Relaxed structures: W3MoSSe7

One point defect at a time was put into W3MoSSe7: W vacancy (next to 6 Se); Mo-on-W antisite (next to 6 Se). The perfect cell has 24 atoms. Its lattice was held, and the atoms relaxed.

A neutral W vacancy (next to 6 Se) in W3MoSSe7 (Cm), 24-atom cell, relaxed in r2SCAN+D3(BJ) (VASP):
23
Lattice="-1.1636 3.2832 5.5655 1.1636 3.2832 -5.5655 -13.2977 1.6416 0.1186" pbc="T T T"
Mo -2.411 3.404 -4.367
Se -10.961 4.92 -3.292
Se -4.522 3.64 -3.017
S -7.837 4.926 -2.634
Se -1.412 3.124 -2.028
W -2.925 4.924 -1.513
W -9.692 4.925 -1.108
Se -11.513 3.281 -0.501
Se -11.519 6.568 -0.505
Se -4.644 1.645 -0.403
Se -4.969 4.928 0.003
Se -8.25 3.281 0.175
Se -8.248 6.569 0.171
Se -1.791 4.928 0.731
Se -1.622 1.647 0.97
Mo -3.579 3.184 1.191
W -10.281 3.284 1.709
W -10.275 6.567 1.706
Se -12.122 4.931 2.27
Se -5.669 2.96 2.564
S -8.987 4.925 2.923
Se -2.499 3.367 3.518
W -10.851 4.925 4.452

A neutral W vacancy (next to 6 Se) in W3MoSSe7 (Cm), 24-atom cell, relaxed in rev-vdW-DF2 (VASP):
23
Lattice="-1.1644 3.2856 5.5689 1.1644 3.2856 -5.5689 -13.3168 1.6428 0.1166" pbc="T T T"
Mo -2.429 3.392 -4.369
Se -10.991 4.924 -3.299
Se -4.538 3.578 -3.006
S -7.829 4.93 -2.632
Se -1.385 3.117 -2.027
W -2.945 4.925 -1.523
W -9.702 4.929 -1.107
Se -11.545 3.284 -0.505
Se -11.552 6.573 -0.509
Se -4.673 1.648 -0.411
Se -5.006 4.935 -0.025
Se -8.238 3.283 0.18
Se -8.236 6.575 0.175
Se -1.781 4.933 0.72
Se -1.622 1.649 0.984
Mo -3.598 3.203 1.189
W -10.29 3.286 1.711
W -10.283 6.573 1.707
Se -12.153 4.935 2.266
Se -5.681 3.023 2.575
S -8.983 4.929 2.928
Se -2.477 3.372 3.514
W -10.863 4.929 4.455

A neutral Mo-on-W antisite (next to 6 Se) in W3MoSSe7 (Cm), 24-atom cell, relaxed in r2SCAN+D3(BJ) (VASP):
24
Lattice="-1.1636 3.2832 5.5655 1.1636 3.2832 -5.5655 -13.2977 1.6416 0.1186" pbc="T T T"
Mo -2.416 3.288 -4.38
Se -10.961 4.925 -3.268
Se -4.436 3.283 -2.861
S -7.824 4.925 -2.609
Se -1.172 3.283 -2.182
Mo -2.996 1.641 -1.591
W -2.996 4.925 -1.597
W -9.686 4.925 -1.082
Se -11.509 3.283 -0.472
Se -11.509 6.567 -0.472
Se -5.015 1.641 -0.085
Se -5.013 4.925 -0.084
Se -8.25 3.283 0.208
Se -8.25 6.567 0.208
Se -1.754 1.641 0.601
Se -1.757 4.925 0.6
Mo -3.58 3.278 1.185
W -10.277 3.283 1.74
W -10.277 6.567 1.74
Se -12.124 4.925 2.298
Se -5.599 3.283 2.705
S -8.988 4.925 2.956
Se -2.336 3.283 3.383
W -10.849 4.925 4.483

A neutral Mo-on-W antisite (next to 6 Se) in W3MoSSe7 (Cm), 24-atom cell, relaxed in rev-vdW-DF2 (VASP):
24
Lattice="-1.1644 3.2856 5.5689 1.1644 3.2856 -5.5689 -13.3168 1.6428 0.1166" pbc="T T T"
Mo -2.42 3.29 -4.383
Se -10.995 4.929 -3.276
Se -4.459 3.284 -2.867
S -7.821 4.928 -2.609
Se -1.156 3.284 -2.181
Mo -3 1.643 -1.593
W -2.999 4.928 -1.598
W -9.7 4.928 -1.084
Se -11.545 3.286 -0.478
Se -11.545 6.571 -0.478
Se -5.037 1.643 -0.089
Se -5.037 4.928 -0.087
Se -8.243 3.286 0.21
Se -8.243 6.572 0.21
Se -1.74 1.643 0.605
Se -1.741 4.928 0.606
Mo -3.584 3.281 1.186
W -10.29 3.286 1.739
W -10.29 6.571 1.739
Se -12.16 4.928 2.293
Se -5.624 3.287 2.701
S -8.986 4.929 2.96
Se -2.32 3.286 3.388
W -10.864 4.929 4.484
